Relaxed structures: Sb2Se3

The amount of As in a sheet of Sb2Se3 was varied, by putting it in place of one Se atom (site 2 of 3) in cells of 30, 20 and 10 atoms. In each cell the atoms and the in-plane lattice relaxed.

A sheet of Sb2Se3, relaxed in PBEsol (VASP):
10
Lattice="9.9696 0 0 0 3.9699 0 0 0 18.1067" pbc="T T F"
Se 8.187 2.977 6.05
Sb 9.661 0.992 7.2
Se 4.866 0.992 7.283
Sb 6.451 2.977 8.33
Se 1.6 2.977 8.631
Se 8.369 0.992 9.475
Sb 3.518 0.992 9.777
Se 5.104 2.977 10.824
Sb 0.309 2.977 10.906
Se 1.783 0.992 12.057

A sheet of Sb2Se3, relaxed in SCAN (VASP):
10
Lattice="10.2429 0 0 0 3.9995 0 0 0 18.1067" pbc="T T F"
Se 8.385 3 6.07
Sb 9.871 1 7.205
Se 5.075 1 7.272
Sb 6.626 3 8.347
Se 1.622 3 8.623
Se 8.62 1 9.484
Sb 3.617 1 9.76
Se 5.168 3 10.835
Sb 0.372 3 10.902
Se 1.858 1 12.037

As substituting for Se (site 2 of 3) in a sheet of Sb2Se3, 5.56% As, relaxed in PBEsol (VASP):
30
Lattice="9.8376 0 0 0 11.8108 0 0 0 18.1067" pbc="T T F"
As 7.903 2.953 5.933
Se 8.051 6.916 5.996
Se 8.051 10.801 5.996
Sb 9.465 1.048 7.045
Sb 9.465 4.857 7.045
Sb 9.552 8.858 7.157
Se 4.751 1.008 7.279
Se 4.751 4.897 7.279
Se 4.7 8.858 7.321
Sb 6.402 2.953 8.187
Sb 6.347 6.884 8.325
Sb 6.347 10.832 8.325
Se 1.624 2.953 8.681
Se 1.649 6.911 8.722
Se 1.649 10.805 8.722
Se 8.28 0.977 9.393
Se 8.28 4.928 9.393
Se 8.245 8.858 9.425
Sb 3.516 1.016 9.85
Sb 3.516 4.889 9.85
Sb 3.471 8.858 9.855
Sb 0.287 2.953 10.915
Se 5.068 2.953 10.917
Se 5.137 6.855 10.862
Se 5.137 10.861 10.862
Sb 0.309 6.882 10.951
Sb 0.309 10.835 10.951
Se 1.774 0.999 12.107
Se 1.774 4.906 12.107
Se 1.755 8.858 12.151

As substituting for Se (site 2 of 3) in a sheet of Sb2Se3, 8.33% As, relaxed in PBEsol (VASP):
20
Lattice="9.9877 0 0 0 7.8526 0 0 0 18.1067" pbc="T T F"
As 7.987 2.945 6.024
Se 8.084 6.871 6.035
Sb 9.557 1.034 7.096
Sb 9.557 4.855 7.096
Se 4.899 0.99 7.291
Se 4.899 4.899 7.291
Sb 6.491 2.945 8.3
Sb 6.457 6.871 8.373
Se 1.647 2.945 8.647
Se 1.748 6.871 8.664
Se 8.406 0.986 9.455
Se 8.406 4.903 9.455
Sb 3.551 0.998 9.819
Sb 3.551 4.891 9.819
Sb 0.336 2.945 10.892
Se 5.114 2.945 10.937
Sb 0.376 6.871 10.861
Se 5.109 6.871 10.89
Se 1.851 0.983 12.06
Se 1.851 4.907 12.06

As substituting for Se (site 2 of 3) in a sheet of Sb2Se3, 16.7% As, relaxed in PBEsol (VASP):
10
Lattice="10.0995 0 0 0 3.8879 0 0 0 18.1067" pbc="T T F"
As 7.957 2.916 6.008
Sb 9.539 0.972 6.961
Se 5.007 0.972 7.331
Sb 6.597 2.916 8.347
Se 1.775 2.916 8.695
Se 8.593 0.972 9.405
Sb 3.625 0.972 9.85
Sb 0.389 2.916 10.866
Se 5.085 2.916 11.036
Se 1.931 0.972 12.034

As substituting for Se (site 2 of 3) in a sheet of Sb2Se3, 16.7% As, relaxed in SCAN (VASP):
10
Lattice="10.2553 0 0 0 3.9156 0 0 0 18.1067" pbc="T T F"
As 8.048 2.937 5.978
Sb 9.638 0.979 6.889
Se 5.084 0.979 7.336
Sb 6.682 2.937 8.304
Se 1.848 2.937 8.734
Se 8.752 0.979 9.345
Sb 3.711 0.979 9.935
Sb 0.413 2.937 10.855
Se 5.17 2.937 11.098
Se 1.93 0.979 12.059
